Relaxed structures: CdZn6Te7

One point defect at a time was put into CdZn6Te7: Te vacancy (site 4 of 7); Te vacancy (site 5 of 7). The perfect cell has 42 atoms. Its lattice was held, and the atoms relaxed.

CdZn6Te7 (R3m), relaxed in HSE06:
{"group": "R3m", "cell": {"a": 4.384, "c": 75.411}, "sites": [["Cd", "3a", 0, 0, 0.3578], ["Te", "3a", 0, 0, 0.1087], ["Te", "3a", 0, 0, 0.2492], ["Te", "3a", 0, 0, 0.3952], ["Te", "3a", 0, 0, 0.5357], ["Te", "3a", 0, 0, 0.676], ["Te", "3a", 0, 0, 0.8222], ["Te", "3a", 0, 0, 0.9626], ["Zn", "3a", 0, 0, 0.0734], ["Zn", "3a", 0, 0, 0.2139], ["Zn", "3a", 0, 0, 0.5004], ["Zn", "3a", 0, 0, 0.6408], ["Zn", "3a", 0, 0, 0.7869], ["Zn", "3a", 0, 0, 0.9274]]}

A neutral Te vacancy (site 4 of 7) in CdZn6Te7 (R3m), 42-atom cell, relaxed in HSE06:
41
Lattice="0 7.5926 0 6.5754 -3.7963 0 -2.1918 -1.2654 -25.137" pbc="T T T"
Te 0.049 0.038 -24.418
Te -2.121 3.837 -24.417
Te 2.249 3.819 -24.418
Cd 4.434 -2.486 -23.259
Cd 2.256 1.287 -23.259
Cd 0.083 5.109 -23.247
Te 4.532 -2.439 -20.432
Te 2.346 1.348 -20.432
Te 0.206 5.181 -20.417
Zn 0.15 2.642 -19.588
Zn 4.555 2.606 -19.588
Zn 2.408 -1.141 -19.435
Te 4.607 2.615 -16.934
Te 0.185 2.682 -16.934
Te 2.506 -1.084 -16.732
Zn 0.191 0.158 -16.142
Zn 2.424 3.883 -16.142
Zn 4.759 0.217 -15.616
Te -0.034 -0.086 -13.473
Te 2.1 3.81 -13.473
Zn -0.701 4.657 -13.421
Zn 4.337 -3.162 -12.337
Zn 1.622 1.541 -12.337
Te -0.205 4.943 -10.181
Te 4.258 -2.601 -9.821
Te 2.069 1.192 -9.821
Zn 1.913 -1.426 -9.125
Zn 4.358 2.407 -9.009
Zn -0.12 2.571 -9.009
Te 2.091 -1.324 -6.429
Te -0.086 2.492 -6.356
Te 4.307 2.476 -6.356
Zn -0.067 -0.052 -5.49
Zn 4.287 -0.056 -5.492
Zn 2.114 3.764 -5.49
Te -0.019 -0.012 -2.825
Te 4.355 -0.017 -2.824
Te 2.172 3.786 -2.825
Zn 4.368 -2.541 -1.94
Zn 2.175 1.258 -1.94
Zn -0.016 5.052 -1.943

A neutral Te vacancy (site 4 of 7) in CdZn6Te7 (R3m), 42-atom cell, relaxed in PBEsol:
41
Lattice="0 7.4943 0 6.4902 -3.7471 0 -2.1634 -1.249 -24.8249" pbc="T T T"
Te 0.048 0.039 -24.126
Te -2.091 3.789 -24.125
Te 2.221 3.77 -24.126
Cd 4.376 -2.453 -22.952
Cd 2.227 1.269 -22.952
Cd 0.084 5.045 -22.939
Te 4.469 -2.416 -20.154
Te 2.306 1.331 -20.154
Te 0.207 5.116 -20.139
Zn 0.136 2.609 -19.318
Zn 4.491 2.561 -19.318
Zn 2.38 -1.124 -19.162
Te 4.548 2.56 -16.692
Te 0.165 2.658 -16.692
Te 2.499 -1.056 -16.494
Zn 0.196 0.152 -15.939
Zn 2.393 3.841 -15.939
Zn 4.71 0.221 -15.321
Te -0.022 -0.12 -13.309
Te 2.049 3.787 -13.309
Zn -0.703 4.59 -13.148
Zn 4.287 -3.104 -12.21
Zn 1.619 1.517 -12.21
Te -0.213 4.873 -10.12
Te 4.201 -2.563 -9.711
Te 2.044 1.173 -9.711
Zn 1.884 -1.41 -9.045
Zn 4.298 2.377 -8.928
Zn -0.119 2.534 -8.928
Te 2.06 -1.309 -6.379
Te 4.256 2.443 -6.303
Te -0.083 2.465 -6.303
Zn 4.228 -0.057 -5.447
Zn -0.065 -0.046 -5.442
Zn 2.091 3.714 -5.442
Te -0.018 -0.01 -2.808
Te 4.298 -0.017 -2.808
Te 2.145 3.737 -2.808
Zn 4.312 -2.509 -1.928
Zn 2.147 1.242 -1.928
Zn -0.017 4.987 -1.933

A neutral Te vacancy (site 4 of 7) in CdZn6Te7 (R3m), 42-atom cell, relaxed in r2SCAN:
41
Lattice="0 7.5553 0 6.5431 -3.7776 0 -2.181 -1.2592 -25.0392" pbc="T T T"
Te 0.045 0.036 -24.341
Te -2.113 3.817 -24.34
Te 2.235 3.799 -24.341
Cd 4.409 -2.475 -23.157
Cd 2.242 1.278 -23.157
Cd 0.08 5.083 -23.144
Te 4.513 -2.427 -20.333
Te 2.336 1.344 -20.333
Te 0.213 5.16 -20.318
Zn 0.15 2.633 -19.492
Zn 4.537 2.591 -19.492
Zn 2.405 -1.13 -19.333
Te 4.587 2.596 -16.852
Te 0.18 2.675 -16.852
Te 2.51 -1.069 -16.644
Zn 0.197 0.156 -16.08
Zn 2.414 3.87 -16.08
Zn 4.76 0.23 -15.485
Te -0.034 -0.087 -13.424
Te 2.089 3.791 -13.424
Zn -0.682 4.643 -13.328
Zn 4.316 -3.141 -12.297
Zn 1.619 1.531 -12.297
Te -0.212 4.914 -10.159
Te 4.233 -2.587 -9.792
Te 2.057 1.182 -9.792
Zn 1.899 -1.422 -9.101
Zn 4.33 2.395 -8.987
Zn -0.123 2.552 -8.987
Te 2.075 -1.321 -6.418
Te -0.089 2.479 -6.347
Te 4.284 2.461 -6.347
Zn -0.071 -0.051 -5.481
Zn 4.262 -0.058 -5.485
Zn 2.101 3.742 -5.481
Te -0.024 -0.014 -2.829
Te 4.328 -0.019 -2.829
Te 2.157 3.764 -2.829
Zn -0.021 5.025 -1.95
Zn 4.343 -2.532 -1.946
Zn 2.16 1.249 -1.946

A neutral Te vacancy (site 5 of 7) in CdZn6Te7 (R3m), 42-atom cell, relaxed in HSE06:
41
Lattice="0 7.5926 0 6.5754 -3.7963 0 -2.1918 -1.2654 -25.137" pbc="T T T"
Te 2.308 -3.754 -24.396
Te 0.201 0.116 -24.38
Te -2.097 3.876 -24.396
Cd 4.522 -2.479 -23.306
Cd 0.114 5.156 -23.306
Cd 2.381 1.375 -23.08
Te 4.615 -2.448 -20.484
Te 0.188 5.221 -20.484
Te 2.517 1.453 -20.232
Zn 2.433 -1.185 -19.681
Zn 0.19 2.7 -19.681
Zn 4.777 2.758 -19.14
Te 2.107 -1.257 -17.009
Zn -0.678 -0.391 -16.955
Te -0.035 2.453 -17.009
Zn 4.338 -0.628 -15.866
Zn 1.625 4.071 -15.866
Te -0.196 -0.113 -13.71
Te 4.265 -0.065 -13.35
Te 2.076 3.726 -13.35
Zn 1.921 1.109 -12.652
Zn 4.366 -2.651 -12.539
Zn -0.113 5.106 -12.539
Te 2.099 1.212 -9.957
Te 4.315 -2.582 -9.886
Te -0.078 5.028 -9.886
Zn 2.122 -1.294 -9.02
Zn -0.06 2.484 -9.02
Zn 4.296 2.48 -9.021
Te 2.181 -1.271 -6.355
Te -0.01 2.524 -6.355
Te 4.364 2.52 -6.352
Zn -0.005 -0.003 -5.467
Zn 4.378 -0.006 -5.463
Zn 2.184 3.794 -5.463
Te 0.063 0.036 -2.797
Te 4.435 0.02 -2.799
Te 2.235 3.831 -2.799
Zn 4.442 -2.514 -1.919
Zn 2.268 1.309 -1.905
Zn 0.044 5.104 -1.919

A neutral Te vacancy (site 5 of 7) in CdZn6Te7 (R3m), 42-atom cell, relaxed in PBEsol:
41
Lattice="0 7.4943 0 6.4902 -3.7471 0 -2.1634 -1.249 -24.8249" pbc="T T T"
Te 2.264 -3.706 -24.091
Te 0.209 0.121 -24.077
Te -2.078 3.814 -24.091
Cd 4.46 -2.466 -22.988
Cd 0.095 5.095 -22.988
Cd 2.36 1.363 -22.755
Te 4.56 -2.44 -20.193
Te 0.167 5.168 -20.193
Te 2.514 1.452 -19.942
Zn 2.404 -1.16 -19.437
Zn 0.197 2.662 -19.437
Zn 4.738 2.736 -18.782
Te 2.059 -1.215 -16.801
Te -0.023 2.39 -16.801
Zn -0.675 -0.39 -16.613
Zn 4.289 -0.603 -15.694
Zn 1.622 4.016 -15.694
Te -0.207 -0.12 -13.606
Te 4.206 -0.062 -13.195
Te 2.049 3.673 -13.195
Zn 1.891 1.092 -12.529
Zn 4.303 -2.615 -12.413
Zn -0.114 5.034 -12.413
Te 2.067 1.193 -9.863
Te 4.264 -2.55 -9.788
Te -0.076 4.967 -9.788
Zn 2.098 -1.278 -8.927
Zn 4.236 2.445 -8.929
Zn -0.058 2.456 -8.927
Te 2.155 -1.254 -6.292
Te -0.008 2.493 -6.292
Te 4.308 2.487 -6.29
Zn -0.005 -0.003 -5.409
Zn 4.322 -0.006 -5.405
Zn 2.156 3.746 -5.405
Te 0.06 0.035 -2.767
Te 4.376 0.018 -2.771
Te 2.204 3.781 -2.771
Zn 4.381 -2.482 -1.894
Zn 2.236 1.291 -1.881
Zn 0.041 5.035 -1.894

A neutral Te vacancy (site 5 of 7) in CdZn6Te7 (R3m), 42-atom cell, relaxed in r2SCAN:
41
Lattice="0 7.5553 0 6.5431 -3.7776 0 -2.181 -1.2592 -25.0392" pbc="T T T"
Te 2.29 -3.74 -24.313
Te 0.205 0.118 -24.299
Te -2.094 3.853 -24.313
Cd 4.497 -2.475 -23.205
Cd 0.105 5.132 -23.205
Cd 2.372 1.369 -22.963
Te 4.599 -2.442 -20.385
Te 0.185 5.204 -20.385
Te 2.524 1.457 -20.12
Zn 2.426 -1.173 -19.603
Zn 0.197 2.687 -19.603
Zn 4.784 2.762 -18.986
Te 2.097 -1.251 -16.942
Te -0.034 2.442 -16.942
Zn -0.656 -0.379 -16.838
Zn 4.318 -0.621 -15.807
Zn 1.621 4.05 -15.807
Te -0.203 -0.117 -13.671
Te 4.24 -0.064 -13.303
Te 2.065 3.704 -13.303
Zn 1.907 1.101 -12.609
Zn 4.338 -2.637 -12.499
Zn -0.115 5.075 -12.499
Te 4.293 -2.571 -9.858
Te 2.084 1.203 -9.927
Te -0.08 5.003 -9.858
Zn 2.11 -1.29 -8.993
Zn -0.062 2.472 -8.993
Zn 4.271 2.466 -8.994
Te 2.168 -1.266 -6.341
Te -0.012 2.511 -6.341
Te 4.34 2.506 -6.338
Zn -0.007 -0.004 -5.454
Zn 4.354 -0.008 -5.451
Zn 2.17 3.775 -5.451
Te 0.059 0.034 -2.796
Te 4.41 0.018 -2.799
Te 2.22 3.81 -2.799
Zn 4.416 -2.504 -1.92
Zn 2.254 1.301 -1.907
Zn 0.04 5.076 -1.92
